Relaxed structures: Y2Mn2Ga2C

In Y2Mn2Ga2C, every C atom was replaced by B, Si or Ge. Each began in the structure of Y2Mn2Ga2C, and the atoms and the lattice relaxed within its symmetry.

Y2Mn2Ga2C (C2/m), spin-polarized, relaxed in PBEsol:
{"group": "C2/m", "cell": {"a": 10.514, "b": 3.579, "c": 7.124, "beta": 124.14}, "sites": [["C", "2a", 0, 0, 0], ["Ga", "4i", 0.1417, 0, 0.6733], ["Mn", "4i", 0.1962, 0, 0.059], ["Y", "4i", 0.0674, 0.5, 0.2823]]}

Y2Mn2Ga2B (C2/m), relaxed in PBEsol:
{"group": "C2/m", "cell": {"a": 10.359, "b": 3.714, "c": 7.035, "beta": 122.83}, "sites": [["B", "2a", 0, 0, 0], ["Ga", "4i", 0.1394, 0, 0.6696], ["Mn", "4i", 0.2099, 0, 0.0609], ["Y", "4i", 0.07, 0.5, 0.2908]]}

Y2Mn2Ga2Si (C2/m), relaxed in PBEsol:
{"group": "C2/m", "cell": {"a": 10.817, "b": 3.929, "c": 7.331, "beta": 126.71}, "sites": [["Ga", "4i", 0.1478, 0, 0.6752], ["Mn", "4i", 0.2255, 0, 0.0603], ["Si", "2a", 0, 0, 0], ["Y", "4i", 0.071, 0.5, 0.3216]]}

Y2Mn2Ga2Ge (C2/m), relaxed in PBEsol:
{"group": "C2/m", "cell": {"a": 11.075, "b": 3.884, "c": 7.566, "beta": 128.38}, "sites": [["Ga", "4i", 0.1511, 0, 0.6753], ["Ge", "2a", 0, 0, 0], ["Mn", "4i", 0.2255, 0, 0.0531], ["Y", "4i", 0.0685, 0.5, 0.3241]]}
